Crystal record: Lu4FeCd3 (P4/mmm)

This crystal was built from Sc4FeZn3 (P4/mmm) by replacing Sc by Lu, then replacing Zn by Cd.

How was it computed?
We optimised the atoms and lattice with plane-wave r2SCAN in our DFT code, keeping the symmetry. For comparison we relaxed it with the hybrid HSE06 (our DFT code) and PBEsol (our DFT code).

Computing times, on virtual CPUs of a shared AMD EPYC server
Method | k-points | One run
r2SCAN (our DFT code) | 11×11×3 | 87 s on 1 CPU
PBEsol (our DFT code) | 11×11×3 | 65 s on 1 CPU
r2SCAN+rVV10 (our DFT code) | 11×11×3 | 52 s on 1 CPU
HSE06 (our DFT code) | 9×9×3 | 2.1 min on 8 CPUs
One run is the wall time to compute the 8-atom cell from scratch, at fixed geometry with those k-points, plus any analysis of its bands, orbitals and charges, which differs between methods.

The properties listed below are for a state with no moment on Fe. HSE06 tends to make a metal's bands too wide and its moments too large, so a GGA is often nearer to measurement. The density of states is a broadened average over interpolated bands, and can be 20% or more from the value at the Fermi level itself.

Where are the atoms?
data_Lu4FeCd3
_symmetry_space_group_name_H-M 'P4/mmm'
_symmetry_Int_Tables_number 123
_cell_length_a 3.348
_cell_length_b 3.348
_cell_length_c 15.848
_cell_angle_alpha 90
_cell_angle_beta 90
_cell_angle_gamma 90
loop_
_atom_site_label
_atom_site_fract_x
_atom_site_fract_y
_atom_site_fract_z
Lu1 0 0 0.0975
Lu2 0 0 0.3655
Fe1 0.5 0.5 0
Cd1 0.5 0.5 0.5
Cd2 0.5 0.5 0.233

What does the calculation predict?
Formation energy (eV/atom): r2SCAN gives −0.186, HSE06 gives −0.128, PBEsol gives −0.221
Volume per atom (Å³): r2SCAN gives 22.21, HSE06 gives 22.88, PBEsol gives 21.55
Bulk modulus (GPa): r2SCAN gives 74, PBEsol gives 75
Density of states at E_F (states/eV per atom): r2SCAN gives 0.51, HSE06 gives 0.46, PBEsol gives 0.68
Shear modulus (GPa): r2SCAN gives 36, PBEsol gives 34
Debye temperature from elasticity (K): r2SCAN gives 222, PBEsol gives 215

It has no band gap in r2SCAN. It has none in HSE06 either. GAM in the program VASP disagrees on the formation energy, giving −0.004 eV/atom.

What is known of its stability?
At 0 K, PBEsol finds no imaginary vibration at the zone centre.